Relaxed structures: KScTl2I6

One point defect at a time was put into KScTl2I6: Tl vacancy (site 1 of 2); Tl interstitial; Cu interstitial. The perfect cell has 30 atoms. Its lattice was held, and the atoms relaxed.

A neutral Tl vacancy (site 1 of 2) in KScTl2I6 (R3), 30-atom cell, spin-polarized, relaxed in r2SCAN:
29
Lattice="8.5224 0 0 4.2612 7.3806 0 0 0 21.422" pbc="T T T"
I 9.35 2.722 1.566
I 6.205 5.303 1.566
I 10.012 6.736 1.566
Tl 4.261 2.46 2.607
Sc 8.522 4.92 3.348
I 6.968 3.054 4.905
I 10.915 4.507 4.905
I 7.683 7.199 4.905
Tl 0 0 6.365
K 4.261 2.46 7.13
I 6.204 0.262 8.926
I 1.386 1.877 8.926
I 5.193 5.241 8.926
Tl 8.522 4.92 10.133
Sc 0 0 10.722
I 7.711 2.279 12.307
I 11.216 5.538 12.307
I 6.64 6.944 12.307
Tl 4.261 2.46 13.384
K 8.522 4.92 14.776
I 5.683 0.549 15.998
I 1.896 2.185 15.998
I 5.205 4.647 15.998
Sc 4.261 2.46 17.515
I 3.226 0.356 19.398
I 6.601 2.616 19.398
I 2.957 4.409 19.398
Tl 8.522 4.92 20.574
K 0 0 20.777

A neutral Tl vacancy (site 1 of 2) in KScTl2I6 (R3), 30-atom cell, spin-polarized, relaxed in PBEsol:
29
Lattice="8.3603 0 0 4.1802 7.2403 0 0 0 21.1921" pbc="T T T"
I 9.301 2.705 1.567
I 6.052 5.073 1.567
I 9.728 6.703 1.567
Tl 4.18 2.413 2.767
Sc 8.36 4.827 3.318
I 6.897 2.932 4.879
I 10.733 4.506 4.879
I 7.452 7.042 4.879
Tl 0 0 6.321
K 4.18 2.413 7.1
I 6.068 0.147 8.827
I 1.274 1.912 8.827
I 5.199 5.181 8.827
Tl 8.36 4.827 10.138
Sc 0 0 10.603
I 7.503 2.22 12.187
I 11.047 5.388 12.187
I 6.531 6.873 12.187
Tl 4.18 2.413 13.31
K 8.36 4.827 14.746
I 5.667 0.607 15.74
I 1.872 2.029 15.74
I 5.001 4.605 15.74
Sc 4.18 2.413 17.326
I 3.088 0.285 18.998
I 6.569 2.532 18.998
I 2.883 4.423 18.998
Tl 8.36 4.827 20.38
K 0 0 20.632

A neutral Tl interstitial in KScTl2I6 (R3), 30-atom cell, spin-polarized, relaxed in r2SCAN:
31
Lattice="8.5224 0 0 4.2612 7.3806 0 0 0 21.422" pbc="T T T"
I 9.382 2.673 1.966
I 6.141 5.277 1.973
I 10.026 6.776 1.973
Tl 4.258 2.447 3.033
Sc 8.518 4.903 3.713
I 6.921 3.063 5.262
I 10.906 4.439 5.27
I 7.72 7.201 5.266
Tl 12.763 7.362 5.914
K 4.255 2.445 7.421
I 1.145 1.981 8.633
I 5.408 5.371 8.631
I 10.474 7.363 8.626
Tl 8.516 4.906 9.909
Sc 4.254 7.366 10.383
I 7.482 2.152 12.02
I 11.41 5.396 12.021
I 6.641 7.169 12.027
Tl 4.246 2.452 13.234
K 8.516 4.902 13.846
I 5.221 0.246 15.823
I 1.861 2.709 15.825
I 5.689 4.376 15.826
Tl 4.267 7.368 17.051
Sc 4.262 2.443 17.635
Tl 8.519 4.888 17.756
I 2.773 0.441 19.253
I 6.74 2.155 19.256
I 3.275 4.708 19.266
Tl 8.499 4.928 21.116
K 4.257 7.368 21.379

A neutral Tl interstitial in KScTl2I6 (R3), 30-atom cell, spin-polarized, relaxed in PBEsol:
31
Lattice="8.3603 0 0 4.1802 7.2403 0 0 0 21.1921" pbc="T T T"
I 9.248 2.631 1.938
I 6.022 5.127 1.94
I 9.791 6.674 1.934
Tl 4.179 2.399 3.072
Sc 8.355 4.812 3.679
I 6.78 2.991 5.202
I 10.721 4.356 5.201
I 7.564 7.087 5.199
Tl 12.53 7.227 5.866
K 4.176 2.397 7.463
I 9.361 2.019 8.454
I 5.438 5.335 8.453
I 10.269 7.074 8.452
Tl 8.355 4.809 9.904
Sc 4.175 7.222 10.211
I 7.261 2.09 11.848
I 6.545 7.115 11.85
I 11.259 5.223 11.85
Tl 4.171 2.396 13.141
K 8.355 4.812 13.661
I 5.137 0.24 15.698
I 1.823 2.646 15.698
I 5.56 4.31 15.696
Tl 4.171 7.223 16.922
Sc 4.173 2.401 17.446
Tl 8.354 4.82 17.593
I 2.732 0.442 19.032
I 6.596 2.131 19.029
I 3.194 4.629 19.03
Tl 8.356 4.801 20.899
K 4.171 7.222 21.175

A neutral Cu interstitial in KScTl2I6 (R3), 30-atom cell, spin-polarized, relaxed in r2SCAN:
31
Lattice="8.5224 0 0 4.2612 7.3806 0 0 0 21.422" pbc="T T T"
I 9.681 2.727 1.476
I 9.803 6.801 1.502
I 6.213 5.051 1.641
Tl 4.437 2.359 2.864
Sc 8.605 4.929 3.351
I 7.207 2.881 4.914
I 11.044 4.552 4.895
I 7.726 7.096 5.046
Tl 4.395 7.301 6.171
K 4.397 2.457 7.058
I 6.286 0.152 8.798
I 1.44 1.935 8.764
I 5.412 5.217 8.829
Tl 8.652 4.893 9.987
Sc 4.379 7.378 10.492
I 7.737 2.221 12.216
I 11.436 5.487 12.242
I 6.755 7.089 12.219
Tl 4.402 2.473 13.479
K 8.603 4.955 14.257
Tl 0.067 0.005 14.9
I 2.001 2.725 15.946
I 5.3 0.29 16.09
I 5.768 4.406 16.088
Sc 4.318 2.485 17.752
I 3.245 4.767 19.3
I 2.617 0.664 19.367
I 6.492 2.134 19.574
Tl 8.285 4.96 20.323
Cu 2.316 2.858 20.643
K 12.733 7.302 21.4

A neutral Cu interstitial in KScTl2I6 (R3), 30-atom cell, spin-polarized, relaxed in PBEsol:
31
Lattice="8.3603 0 0 4.1802 7.2403 0 0 0 21.1921" pbc="T T T"
K 4.141 7.157 0.063
I 9.603 2.713 1.443
I 9.52 6.709 1.439
I 6.085 4.834 1.607
Tl 4.346 2.288 2.935
Sc 8.444 4.815 3.288
I 7.126 2.766 4.836
I 10.864 4.512 4.813
I 7.546 6.925 4.981
Tl 4.306 7.144 6.144
K 4.318 2.411 6.999
I 1.335 1.959 8.644
I 6.159 0.056 8.668
I 5.397 5.152 8.723
Tl 8.493 4.815 9.994
Sc 0.121 0.005 10.367
I 7.547 2.167 12.074
I 11.263 5.343 12.082
I 6.648 7.016 12.073
Tl 4.323 2.419 13.414
K 8.443 4.879 14.114
Tl 0.078 0.009 14.654
I 1.943 2.635 15.786
I 5.253 0.319 15.937
I 5.628 4.355 15.928
Sc 4.217 2.457 17.593
I 3.151 4.754 19.026
I 2.547 0.628 19.138
I 6.34 2.1 19.406
Tl 8.126 4.838 20.13
Cu 2.254 2.835 20.323
